Crystal record: TiNi6Al (Pmm2)

TiNi6Al was derived from TiCu6Al (Pmm2; itself made from TiCu3 by substitution) by replacing Cu by Ni.

VASP relaxed the cell in PBEsol, with PBE PAW potentials (Al, Ti_sv, Ni), a 500 eV cutoff, Gaussian smearing of 0.1 eV. That geometry also served for the hybrid HSE06 (VASP) and MGGAC (VASP). A copy was also relaxed with the machine-learned potential PET-OMat-S.

Computing times, on virtual CPUs of a shared AMD EPYC server
Method | k-points | One run
PBEsol (VASP) | 8×7×8 | 2.5 min on 2 CPUs
r2SCAN (VASP) | 8×7×8 | 4.3 min on 4 CPUs
MGGAC (VASP) | 8×7×8 | 39 min on 2 CPUs
HSE06 (VASP) | 8×6×8 | 52 min on 16 CPUs
PET-OMat-S | n/a | under 1 s on 1 CPU
One run is the wall time to compute the 8-atom cell from scratch, at fixed geometry with those k-points, plus any analysis of its bands, orbitals and charges, which differs between methods. HSE06 (VASP) takes its exact exchange from every second k-point along each axis.

The properties listed below are for a state with no moment on Ni. Optical values are for the mean permittivity over polarisations, from direct transitions, broadened by 0.1 eV or more, and lack excitons, local fields and phonons. They have a k-mesh of their own (12×10×12), which can leave them a few per cent off. Free electrons have Gaussian fillings of 0.2 eV here, and an assumed damping of 0.1 eV. In tests on known metals, the reflectance of orange or red light was typically 5 points off, but up to 30 in coloured ones such as copper and gold. In tests on known crystals, the index and extinction at 193 nm were typically 0.1 off, and at times 0.6. HSE06 tends to make a metal's bands too wide and its moments too large, so a GGA is often nearer to measurement. MGGAC is a meta-GGA whose exchange comes from a model hole and depends on the kinetic energy density alone. The density of states is a broadened average over interpolated bands, and can be 20% or more from the value at the Fermi level itself.

The crystal is orthorhombic (Pmm2). Its primitive cell in POSCAR format:
TiNi6Al
1.0
-4.0401 0 0
0 5.0544 0
0 0 -4.3679
Al Ti Ni
1 1 6
Direct
0.5 0.5 0.3353
0 0 0.6704
0 0.7492 0.1683
0.5 0.7443 0.8325
0.5 0 0.3118
0 0.5 0.6808
0.5 0.2557 0.8325
0 0.2508 0.1683

Property | Method and value
Formation energy (eV/atom) | PBEsol gives −0.425, PET-OMat-S gives −0.407
Volume per atom (Å³) | PBEsol gives 11.15, PET-OMat-S gives 11.53
Reflectance at 589 nm (%) | PBEsol gives 61.0, MGGAC gives 60.0
Refractive index at 589 nm | PBEsol gives 3.48, MGGAC gives 3.41
Extinction coefficient at 193 nm | PBEsol gives 1.94, MGGAC gives 1.92
Bulk modulus (GPa) | PET-OMat-S gives 182
Density of states at E_F (states/eV per atom) | PBEsol gives 0.81, HSE06 gives 0.28, MGGAC gives 0.73

It has no band gap in PBEsol, and the states at the Fermi level are mainly Ni d. It has none in HSE06 either.

At 0 K, PET-OMat-S finds no imaginary vibration in a supercell of 64 atoms.